Crystal record: CaPbZr2O6 (Amm2)

The starting structure is that of CaPbTi2O6 (Amm2), with Ti replaced by Zr.

How was it computed?
We optimised the atoms and lattice with plane-wave PBEsol in VASP, keeping the symmetry. We then ran G0W0@PBE (VASP) on the result. For comparison we relaxed it with the machine-learned potential MACE-MPA-0.

Computing times, on virtual CPUs of a shared server
Method | k-points | One run
PBEsol (VASP) | 6×4×4 | not given
SCAN (GPAW) | 6×4×4 | 14 min on 8 CPUs
HSE06@PBE (GPAW) | 3×2×2 | 94 s on 2 CPUs
G0W0@PBE (VASP) | 3×2×2 | not given
MACE-MPA-0 | n/a | under 1 s on 1 CPU
One run is the wall time to compute the 10-atom cell from scratch, at fixed geometry with those k-points, plus any analysis of its bands, orbitals and charges, which differs between methods.

A machine-learned potential finds that this structure, once disturbed, distorts and gains at least 25 meV per atom. The G0W0@PBE gap is rough, as its k-mesh is coarse. Spin-orbit coupling is left out of the properties listed below, though the crystal holds Pb.

Where are the atoms?
data_CaPbZr2O6
_symmetry_space_group_name_H-M 'Amm2'
_symmetry_Int_Tables_number 38
_cell_length_a 4.088
_cell_length_b 8.098
_cell_length_c 8.311
_cell_angle_alpha 90
_cell_angle_beta 90
_cell_angle_gamma 90
loop_
_atom_site_label
_atom_site_fract_x
_atom_site_fract_y
_atom_site_fract_z
O1 0.5 0.1868 0.0144
O2 0 0.2469 0.2896
O3 0.5 0 0.3264
O4 0.5 0 0.7278
Ca1 0 0 0.9535
Zr1 0.5 0.2461 0.2472
Pb1 0 0 0.482

What does the calculation predict?
Property | PBEsol | G0W0@PBE | MACE-MPA-0
Band gap (eV) | 3.18 | 4.27 | n/a
Formation energy (eV/atom) | −2.955 | n/a | −2.966
Volume per atom (Å³) | 13.76 | n/a | 14.66
Bulk modulus (GPa) | 122 | n/a | n/a

In PBEsol the gap is indirect; the valence edge is mainly O p and Pb s.

What is known of its stability?
At 0 K, PBEsol finds no imaginary vibration at the zone centre, though MACE-MPA-0 finds it unstable against strain.